Computed properties of Li2AuI (Fm-3m)

This crystal was modelled from Cs2AuI (Fm-3m) by replacing Cs by Li.

HSE06: hybrid DFT (VASP), gave the structure
r2SCAN: meta-GGA DFT (VASP), relaxed for itself
SevenNet-l3i5: machine-learned potential, relaxed for itself
rSCAN: meta-GGA DFT (VASP), relaxed for itself

Computing times, on virtual CPUs of a shared Intel Xeon server
Method | k-points | One run
HSE06 (VASP) | 5×5×5 | 8.4 min on 2 CPUs
r2SCAN (VASP) | 7×7×7 | 52 s on 1 CPU
rSCAN (VASP) | 7×7×7 | 53 s on 1 CPU
SCAN+rVV10 (VASP) | 7×7×7 | 1.7 min on 1 CPU
ωB97X (VASP) | 4×4×4 | 3.1 min on 1 CPU
SevenNet-l3i5 | n/a | under 1 s on 1 CPU
One run is the wall time to compute the 4-atom cell from scratch, at fixed geometry with those k-points, plus any analysis of its bands, orbitals and charges, which differs between methods. Semilocal runs correct the energies, forces and stresses of HSE06 (VASP) for a coarse k-mesh, and a single run's time leaves them out.

A machine-learned potential finds that this structure, once disturbed, distorts and gains at least 157 meV per atom. Spin-orbit coupling is left out of the properties listed below, though the crystal holds I. The formation energy's elemental references include the I2 molecule.

Cubic, Fm-3m (No. 225), with a = 7.081 Å
I 4b (0, 0, 1/2)
Li 8c (1/4, 1/4, 1/4)
Au 4a (0, 0, 0)

At 0 K, PBEsol in the program VASP finds almost no stiffness against one strain.

Property | HSE06 | r2SCAN | SevenNet-l3i5 | rSCAN
Band gap (eV) | 0.31 | 0.49 | n/a | 0.45
Formation energy (eV/atom) | −0.577 | −0.652 | −0.593 | −0.641
Volume per atom (Å³) | 22.19 | 22.01 | 21.65 | 22.25
Harmonic-mean electron mass (m_e) | n/a | 0.184 | n/a | 0.174
Harmonic-mean hole mass (m_e) | n/a | 0.14 | n/a | 0.14
Highest TO phonon at Γ (cm⁻¹) | n/a | n/a | 140 | n/a

ωB97X typically makes a semiconductor's gap 4.2 eV too wide. The hybrid ωB97X in the program VASP disagrees on the band gap, giving 3.85 eV. Local-orbital PBEsol in the program SIESTA disagrees on the highest TO phonon at Γ, giving 247 cm⁻¹.